Relaxed structures: Ni4AuGa3

One point defect at a time was put into Ni4AuGa3: Ni-on-Ga antisite (site 2 of 3); Ga vacancy (site 3 of 3); Au vacancy. The perfect cell has 32 atoms. Its lattice was held, and the atoms relaxed.

A neutral Ni-on-Ga antisite (site 2 of 3) in Ni4AuGa3 (P4/mmm), 32-atom cell, relaxed in r2SCAN (doubtful: the result may have an error that comes from the set-up or the analysis):
{"group": "I4/mmm", "cell": {"a": 7.876, "c": 12.834}, "sites": [["Au", "8h", 0.2462, 0.2462, 0.5], ["Ga", "2a", 0, 0, 0], ["Ga", "4c", 0, 0.5, 0], ["Ga", "4d", 0, 0.5, 0.25], ["Ga", "4e", 0, 0, 0.2551], ["Ga", "8f", 0.25, 0.25, 0.25], ["Ni", "2b", 0, 0, 0.5], ["Ni", "16n", 0, 0.2473, 0.1357], ["Ni", "16n", 0, 0.2522, 0.3645]]}

A neutral Ni-on-Ga antisite (site 2 of 3) in Ni4AuGa3 (P4/mmm), 32-atom cell, relaxed in PBEsol (doubtful: the result may have an error that comes from the set-up or the analysis):
{"group": "I4/mmm", "cell": {"a": 7.867, "c": 12.751}, "sites": [["Au", "8h", 0.2462, 0.2462, 0.5], ["Ga", "2a", 0, 0, 0], ["Ga", "4c", 0, 0.5, 0], ["Ga", "4d", 0, 0.5, 0.25], ["Ga", "4e", 0, 0, 0.2549], ["Ga", "8f", 0.25, 0.25, 0.25], ["Ni", "2b", 0, 0, 0.5], ["Ni", "16n", 0, 0.2475, 0.1353], ["Ni", "16n", 0, 0.2519, 0.3649]]}

A neutral Ga vacancy (site 3 of 3) in Ni4AuGa3 (P4/mmm), 32-atom cell, relaxed in r2SCAN:
{"group": "I4/mmm", "cell": {"a": 7.876, "c": 12.834}, "sites": [["Au", "8f", 0.25, 0.25, 0.25], ["Ga", "2a", 0, 0, 0], ["Ga", "4c", 0, 0.5, 0], ["Ga", "4d", 0, 0.5, 0.25], ["Ga", "4e", 0, 0, 0.2549], ["Ga", "8h", 0.2429, 0.2429, 0.5], ["Ni", "16n", 0, 0.2478, 0.3858], ["Ni", "16n", 0, 0.2496, 0.1129]]}

A neutral Ga vacancy (site 3 of 3) in Ni4AuGa3 (P4/mmm), 32-atom cell, relaxed in PBEsol:
{"group": "I4/mmm", "cell": {"a": 7.867, "c": 12.751}, "sites": [["Au", "8f", 0.25, 0.25, 0.25], ["Ga", "2a", 0, 0, 0], ["Ga", "4c", 0, 0.5, 0], ["Ga", "4d", 0, 0.5, 0.25], ["Ga", "4e", 0, 0, 0.2544], ["Ga", "8h", 0.243, 0.243, 0.5], ["Ni", "16n", 0, 0.2471, 0.3856], ["Ni", "16n", 0, 0.2497, 0.1133]]}

A neutral Au vacancy in Ni4AuGa3 (P4/mmm), 32-atom cell, relaxed in r2SCAN (doubtful: the result may have an error that comes from the set-up or the analysis):
{"group": "I4/mmm", "cell": {"a": 7.876, "c": 12.834}, "sites": [["Au", "2b", 0, 0, 0.5], ["Au", "4c", 0, 0.5, 0], ["Ga", "4d", 0, 0.5, 0.25], ["Ga", "4e", 0, 0, 0.2461], ["Ga", "8f", 0.25, 0.25, 0.25], ["Ga", "8h", 0.2404, 0.2404, 0], ["Ni", "16n", 0, 0.2471, 0.1322], ["Ni", "16n", 0, 0.2489, 0.3644]]}

A neutral Au vacancy in Ni4AuGa3 (P4/mmm), 32-atom cell, relaxed in PBEsol (doubtful: the result may have an error that comes from the set-up or the analysis):
{"group": "I4/mmm", "cell": {"a": 7.867, "c": 12.751}, "sites": [["Au", "2b", 0, 0, 0.5], ["Au", "4c", 0, 0.5, 0], ["Ga", "4d", 0, 0.5, 0.25], ["Ga", "4e", 0, 0, 0.2465], ["Ga", "8f", 0.25, 0.25, 0.25], ["Ga", "8h", 0.241, 0.241, 0], ["Ni", "16n", 0, 0.247, 0.1321], ["Ni", "16n", 0, 0.2491, 0.3649]]}
